CdMn2Br6 (C2/m)

The starting structure is a calculated one from the Alexandria database (agm005670340).

Method
r2SCAN+rVV10: meta-GGA DFT (VASP), gave the structure
HSE06: hybrid DFT (VASP), at the r2SCAN+rVV10 geometry
rev-vdW-DF2: plane-wave DFT (VASP), relaxed for itself
TM: meta-GGA DFT (VASP), at the r2SCAN+rVV10 geometry

Computing times, on virtual CPUs of a shared Intel Xeon server
Method | k-points | One run
r2SCAN+rVV10 (VASP) | 6×3×6 | not given
rev-vdW-DF2 (VASP) | 6×3×6 | not given
TM (VASP) | 6×3×6 | not given
HSE06 (VASP) | 4×2×4 | not given
PBEsol+DMFT (w2dynamics) | 10×4×10 | 23 min on 8 CPUs
One run is the wall time to compute the 9-atom cell from scratch, at fixed geometry with those k-points, plus any analysis of its bands, orbitals and charges, which differs between methods. Semilocal runs correct the energies, forces and stresses of HSE06 (VASP) for a coarse k-mesh, and a single run's time leaves them out. DMFT's k-points and times are for primitive cells, which can have fewer atoms, and one run covers its bands and all the iterations of its loop.

The formation energy's elemental references include the Br2 molecule and antiferromagnetic fcc Mn. TM is Tao and Mo's meta-GGA, which comes from an expansion of the density matrix. TM typically makes a semiconductor's gap 1.0 eV too narrow. The HSE06 k-mesh is coarse, which can put its gap about 0.05 eV off. The spins were started parallel, and another order may lie lower.

Structure
The crystal is monoclinic (C2/m). Its primitive cell in extended XYZ format, in Å:
9
Lattice="0 3.8897 0 -1.9612 0 7.4839 8.4235 -1.9448 0.3192" pbc="T T T"
Mn 4.298 0 5.181
Mn 2.164 1.945 2.622
Br 2.66 0 0.821
Br 3.802 1.945 6.982
Br 1.716 0 4.433
Br 4.746 1.945 3.37
Br 6.899 0 5.88
Br -0.436 1.945 1.923
Cd 0 0 0

Mn has 6 Br at 2.69 to 2.70 Å; Cd has 6 Br at 2.77 to 2.78 Å.

Properties
Property | r2SCAN+rVV10 | HSE06 | rev-vdW-DF2 | TM
Band gap (eV) | 2.74 | 3.93 | 1.46 | 1.99
Formation energy (eV/atom) | −1.366 | n/a | −0.999 | n/a
Spin moment per atom (μB) | 1.11 | 1.11 | 1.11 | 1.11
Volume per atom (Å³) | 27.52 | n/a | 27.48 | n/a
Harmonic-mean electron mass (m_e) | n/a | n/a | n/a | 1.660

In r2SCAN+rVV10 the valence edge is mainly Br p and Mn d; the conduction edge is mainly Mn d. Dynamical mean-field theory (PBEsol+DMFT in w2dynamics; U = 6.8 eV and J = 0.76 eV on Mn d; a static U of 3 eV on Br p) describes the paramagnet at 600 K. Such results depend on U and J, and a gap is typically 0.6 eV off. The paramagnet is an insulator, whose states are 48% Mn d just below the gap and 1% just above. It has a gap of about 3.0 eV and unscreened d moments of up to 4.9 μB.